Relaxed structures: NbWMo2S8

Biaxial strain was applied to NbWMo2S8 in the (0001) plane. Positive strain is tensile. The atoms and the rest of the lattice relaxed, so that the only stress is the imposed one.

NbWMo2S8 (P3m1), +0.75% biaxial strain in the (0001) plane, relaxed in PBE+D3(BJ) (VASP):
{"group": "P3m1", "cell": {"a": 3.21, "c": 23.966}, "sites": [["Mo", "1a", 0, 0, 0.6253], ["Mo", "1c", "2/3", "1/3", 0.8748], ["Nb", "1a", 0, 0, 0.1246], ["S", "1a", 0, 0, 0.3104], ["S", "1a", 0, 0, 0.44], ["S", "1a", 0, 0, 0.8105], ["S", "1a", 0, 0, 0.9393], ["S", "1c", "2/3", "1/3", 0.058], ["S", "1c", "2/3", "1/3", 0.1912], ["S", "1c", "2/3", "1/3", 0.5609], ["S", "1c", "2/3", "1/3", 0.6898], ["W", "1c", "2/3", "1/3", 0.3752]]}

NbWMo2S8 (P3m1), +1.5% biaxial strain in the (0001) plane, relaxed in PBE+D3(BJ) (VASP):
{"group": "P3m1", "cell": {"a": 3.234, "c": 23.914}, "sites": [["Mo", "1a", 0, 0, 0.6254], ["Mo", "1c", "2/3", "1/3", 0.8748], ["Nb", "1a", 0, 0, 0.1246], ["S", "1a", 0, 0, 0.3106], ["S", "1a", 0, 0, 0.4398], ["S", "1a", 0, 0, 0.8106], ["S", "1a", 0, 0, 0.939], ["S", "1c", "2/3", "1/3", 0.0582], ["S", "1c", "2/3", "1/3", 0.191], ["S", "1c", "2/3", "1/3", 0.5611], ["S", "1c", "2/3", "1/3", 0.6896], ["W", "1c", "2/3", "1/3", 0.3752]]}

NbWMo2S8 (P3m1), +2.25% biaxial strain in the (0001) plane, relaxed in PBE+D3(BJ) (VASP):
{"group": "P3m1", "cell": {"a": 3.258, "c": 23.865}, "sites": [["Mo", "1a", 0, 0, 0.6254], ["Mo", "1c", "2/3", "1/3", 0.8748], ["Nb", "1a", 0, 0, 0.1246], ["S", "1a", 0, 0, 0.3108], ["S", "1a", 0, 0, 0.4396], ["S", "1a", 0, 0, 0.8107], ["S", "1a", 0, 0, 0.9388], ["S", "1c", "2/3", "1/3", 0.0584], ["S", "1c", "2/3", "1/3", 0.1908], ["S", "1c", "2/3", "1/3", 0.5613], ["S", "1c", "2/3", "1/3", 0.6895], ["W", "1c", "2/3", "1/3", 0.3753]]}

NbWMo2S8 (P3m1), +2.25% biaxial strain in the (0001) plane, other dimensions held, relaxed in PBE+D3(BJ) (VASP):
{"group": "P3m1", "cell": {"a": 3.258, "c": 24.017}, "sites": [["Mo", "1a", 0, 0, 0.6253], ["Mo", "1c", "2/3", "1/3", 0.8749], ["Nb", "1a", 0, 0, 0.1246], ["S", "1a", 0, 0, 0.3111], ["S", "1a", 0, 0, 0.4392], ["S", "1a", 0, 0, 0.8112], ["S", "1a", 0, 0, 0.9386], ["S", "1c", "2/3", "1/3", 0.0589], ["S", "1c", "2/3", "1/3", 0.1905], ["S", "1c", "2/3", "1/3", 0.5616], ["S", "1c", "2/3", "1/3", 0.689], ["W", "1c", "2/3", "1/3", 0.3752]]}
